Crystal record: TiMn2B (Cmcm)

This crystal was modelled from TaCo2B (P21/c) by replacing Co by Mn, then replacing Ta by Ti.

PBEsol: plane-wave DFT (our DFT code), gave the structure
MACE-MPA-0: machine-learned potential, relaxed for itself
r2SCAN: meta-GGA DFT (VASP), at the PBEsol geometry

Computing times, on virtual CPUs of a shared AMD EPYC server
Method | k-points | One run
PBEsol (our DFT code) | 13×13×5 | 93 s on 1 CPU
r2SCAN (VASP) | 13×13×5 | not given
MACE-MPA-0 | n/a | under 1 s on 1 CPU
PBEsol+DMFT (w2dynamics) | 12×12×6 | not given
One run is the wall time to compute the 8-atom cell from scratch, at fixed geometry with those k-points, plus any analysis of its bands, orbitals and charges, which differs between methods. DMFT's k-points and times are for primitive cells, which can have fewer atoms, and one run covers its bands and all the iterations of its loop.

The formation energy's elemental references include antiferromagnetic fcc Mn. The density of states is a broadened average over interpolated bands, and can be 20% or more from the value at the Fermi level itself. The spins were started parallel, and another order may lie lower.

data_TiMn2B
_symmetry_space_group_name_H-M 'Cmcm'
_symmetry_Int_Tables_number 63
_cell_length_a 2.898
_cell_length_b 8.65
_cell_length_c 6.565
_cell_angle_alpha 90
_cell_angle_beta 90
_cell_angle_gamma 90
loop_
_atom_site_label
_atom_site_fract_x
_atom_site_fract_y
_atom_site_fract_z
B1 0 0.2353 0.75
Mn1 0 0.3479 0.0523
Ti1 0 0.0487 0.25

Property | Method and value
Formation energy (eV/atom) | PBEsol gives −0.559, MACE-MPA-0 gives −0.541
Spin moment per atom (μB) | PBEsol gives 0.11, r2SCAN gives 0.38
Volume per atom (Å³) | PBEsol gives 10.29, MACE-MPA-0 gives 10.67
Bulk modulus (GPa) | MACE-MPA-0 gives 196
Density of states within 0.4 eV of E_F (states/eV per atom) | PBEsol gives 0.86, r2SCAN gives 0.65

It has no band gap in PBEsol, and the states at the Fermi level are mainly Mn d. The hybrid HSE06 in our DFT code has no result, as its electronic state failed the program's own checks. The hybrid HISS in our DFT code has no result, as its electronic state failed the program's own checks. Dynamical mean-field theory (PBEsol+DMFT in w2dynamics; U = 6 eV and J = 0.76 eV on Mn d; U = 3.7 eV and J = 0.57 eV on Ti d) describes the paramagnet at 600 K. Such results depend on U and J. The paramagnet is a Fermi liquid. It has a mass enhancement of 1.4 and no large unscreened d moment.

At 0 K, MACE-MPA-0 finds no imaginary vibration in a supercell of 64 atoms.